Relaxed structures: ScRu2

The amount of Ti in ScRu2 was varied, by putting it in place of one Sc atom in cells of 36 and 12 atoms. In each cell the atoms and the lattice relaxed.

ScRu2 (P63/mmc), relaxed in r2SCAN (VASP):
{"group": "P6_3/mmc", "cell": {"a": 5.1, "c": 8.631}, "sites": [["Ru", "2a", 0, 0, 0], ["Ru", "6h", 0.1719, 0.3439, 0.75], ["Sc", "4f", "1/3", "2/3", 0.068]]}

Ti substituting for Sc in ScRu2 (P63/mmc), 8.33% Ti, relaxed in r2SCAN (VASP):
{"group": "P31m", "cell": {"a": 8.809, "c": 8.625}, "sites": [["Ru", "3c", 0, 0.1613, 0.2513], ["Ru", "3c", 0, 0.3254, 0.4996], ["Ru", "3c", 0, 0.3334, 0.9993], ["Ru", "3c", 0, 0.5062, 0.7484], ["Ru", "6d", 0.1608, 0.83, 0.7487], ["Ru", "6d", 0.1715, 0.5053, 0.2502], ["Sc", "1a", 0, 0, 0.9345], ["Sc", "2b", "1/3", "2/3", 0.5672], ["Sc", "2b", "1/3", "2/3", 0.9314], ["Sc", "3c", 0, 0.667, 0.0684], ["Sc", "3c", 0, 0.6692, 0.4326], ["Ti", "1a", 0, 0, 0.5764]]}

Ti substituting for Sc in ScRu2 (P63/mmc), 8.33% Ti, relaxed in PBEsol (Quantum ESPRESSO):
{"group": "P31m", "cell": {"a": 8.758, "c": 8.523}, "sites": [["Ru", "3c", 0, 0.4941, 0.2514], ["Ru", "3c", 0, 0.6662, 0.0006], ["Ru", "3c", 0, 0.6737, 0.5004], ["Ru", "3c", 0, 0.8385, 0.7486], ["Ru", "6d", 0.161, 0.3309, 0.2513], ["Ru", "6d", 0.1713, 0.6661, 0.7499], ["Sc", "1a", 0, 0, 0.0653], ["Sc", "2b", "1/3", "2/3", 0.068], ["Sc", "2b", "1/3", "2/3", 0.4333], ["Sc", "3c", 0, 0.3309, 0.567], ["Sc", "3c", 0, 0.3329, 0.9322], ["Ti", "1a", 0, 0, 0.4247]]}

Ti substituting for Sc in ScRu2 (P63/mmc), 25% Ti, relaxed in r2SCAN (VASP):
12
Lattice="5.0749 0 0 -2.5374 4.395 0 0 0 8.569" pbc="T T T"
Ru 0 0 0.017
Sc 0 2.93 0.569
Ru 1.307 0.755 2.18
Ru 3.768 0.755 2.18
Ru 2.537 2.886 2.18
Ti 0 2.93 3.646
Ru 0 0 4.297
Sc 2.537 1.465 4.848
Ru 0 1.513 6.41
Ru -1.227 3.639 6.41
Ru 1.227 3.639 6.41
Sc 2.537 1.465 7.984

Ti substituting for Sc in ScRu2 (P63/mmc), 25% Ti, relaxed in PBEsol (Quantum ESPRESSO):
12
Lattice="5.0471 0 0 -2.5235 4.3709 0 0 0 8.466" pbc="T T T"
Ru 0 0 0.013
Sc 0 2.914 0.56
Ru 1.299 0.75 2.15
Ru 3.748 0.75 2.15
Ru 2.524 2.871 2.15
Ti 0 2.914 3.618
Ru 0 0 4.243
Sc 2.524 1.457 4.787
Ru 0 1.504 6.333
Ru -1.221 3.619 6.333
Ru 1.221 3.619 6.333
Sc 2.524 1.457 7.894
